Cubic Na2SbNbO6 from first principles

Na2SbNbO6 was modelled from K2TaNbO6 (Fm-3m) by replacing Ta by Sb, then replacing K by Na.

How was it computed?
PBE: plane-wave DFT (VASP), gave the structure
G0W0@PBE: many-body GW (VASP), at the PBE geometry
SevenNet-0: machine-learned potential, relaxed for itself

Computing times, on virtual CPUs of a shared server
Method | k-points | One run
PBE (VASP) | 5×5×5 | not given
r2SCAN (GPAW) | 5×5×5 | 4.2 min on 2 CPUs
G0W0@PBE (VASP) | 2×2×2 | not given
SevenNet-0 | n/a | under 1 s on 1 CPU
One run is the wall time to compute the 10-atom cell from scratch, at fixed geometry with those k-points, plus any analysis of its bands, orbitals and charges, which differs between methods.

A machine-learned potential finds that this structure, once disturbed, distorts and gains at least 30 meV per atom. The G0W0@PBE gap is rough, as its k-mesh is coarse.

Where are the atoms?
data_Na2SbNbO6
_symmetry_space_group_name_H-M 'Fm-3m'
_symmetry_Int_Tables_number 225
_cell_length_a 7.925
_cell_length_b 7.925
_cell_length_c 7.925
_cell_angle_alpha 90
_cell_angle_beta 90
_cell_angle_gamma 90
loop_
_atom_site_label
_atom_site_fract_x
_atom_site_fract_y
_atom_site_fract_z
O1 0 0 0.2495
Na1 0.25 0.25 0.25
Nb1 0 0 0
Sb1 0 0 0.5

Nb has 6 O at 1.98 Å; Sb has 6 O at 1.98 Å.

What does the calculation predict?
Property | Method and value
Band gap (eV) | PBE gives 2.49, G0W0@PBE gives 4.13
Formation energy (eV/atom) | PBE gives −2.038, SevenNet-0 gives −2.001
Volume per atom (Å³) | PBE gives 12.44, SevenNet-0 gives 12.68
Mean static permittivity | PBE gives 47.7
Bulk modulus (GPa) | PBE gives 172, SevenNet-0 gives 168
Harmonic-mean electron mass (m_e) | PBE gives 0.351

In PBE the gap is nearly direct; the valence edge is mainly O p; the conduction edge is mainly Nb d and Sb s.

What is known of its stability?
At 0 K, PBE finds it unstable, with imaginary vibration at the zone centre (down to 129i cm⁻¹).